Computed properties of K2Te5 (C2/m)

K2Te5 was derived from Rb2Te5 (C2/m) by replacing Rb by K.

How was it computed?
HSE06: hybrid DFT (VASP), gave the structure
r2SCAN: meta-GGA DFT (VASP), relaxed for itself
PET-MAD-S 1.6: machine-learned potential, relaxed for itself
SCAN: meta-GGA DFT (GPAW), at the HSE06 geometry

Computing times, on virtual CPUs of a shared Intel Xeon server
Method | k-points | One run
HSE06 (VASP) | 3×3×4 | not given
r2SCAN (VASP) | 5×5×7 | not given
SCAN (GPAW) | 5×5×7 | 10 min on 4 CPUs
MS1 (VASP) | 5×5×7 | not given
HSE12s (VASP) | 3×3×4 | not given
PET-MAD-S 1.6 | n/a | under 1 s on 1 CPU
One run is the wall time to compute the 7-atom cell from scratch, at fixed geometry with those k-points, plus any analysis of its bands, orbitals and charges, which differs between methods. Semilocal runs correct the energies, forces and stresses of HSE06 (VASP) for a coarse k-mesh, and a single run's time leaves them out.

Spin-orbit coupling is left out of the properties listed below, though the crystal holds Te. The HSE06 k-mesh is coarse, which can put its gap about 0.05 eV off.

Where are the atoms?
The crystal is monoclinic (C2/m). Its primitive cell in POSCAR format:
K2Te5
1.0
5.6441 -4.5596 0.0065
5.6441 4.5596 0.0065
-2.5217 0 5.191
K Te
2 5
Direct
0.3177 0.3177 0.6476
0.6823 0.6823 0.3524
0 0 0
0.8535 0.3317 0.7555
0.1465 0.6683 0.2445
0.6683 0.1465 0.2445
0.3317 0.8535 0.7555

What does the calculation predict?
Property | Method and value
Band gap (eV) | HSE06 gives 0.81, r2SCAN gives 0.35, SCAN gives 0.38
Formation energy (eV/atom) | HSE06 gives −0.584, r2SCAN gives −0.632, PET-MAD-S 1.6 gives −0.665
Volume per atom (Å³) | HSE06 gives 38.19, r2SCAN gives 37.98, PET-MAD-S 1.6 gives 37.73
Bulk modulus (GPa) | PET-MAD-S 1.6 gives 17
Harmonic-mean electron mass (m_e) | r2SCAN gives 0.161
Harmonic-mean hole mass (m_e) | r2SCAN gives 0.34
Highest TO phonon at Γ (cm⁻¹) | PET-MAD-S 1.6 gives 156

In HSE06 the valence edge is mainly Te p. PBEsol in the program VASP disagrees on the band gap, giving 0.00 eV.

What is known of its stability?
At 0 K, PBEsol in the program VASP finds no imaginary vibration at the zone centre.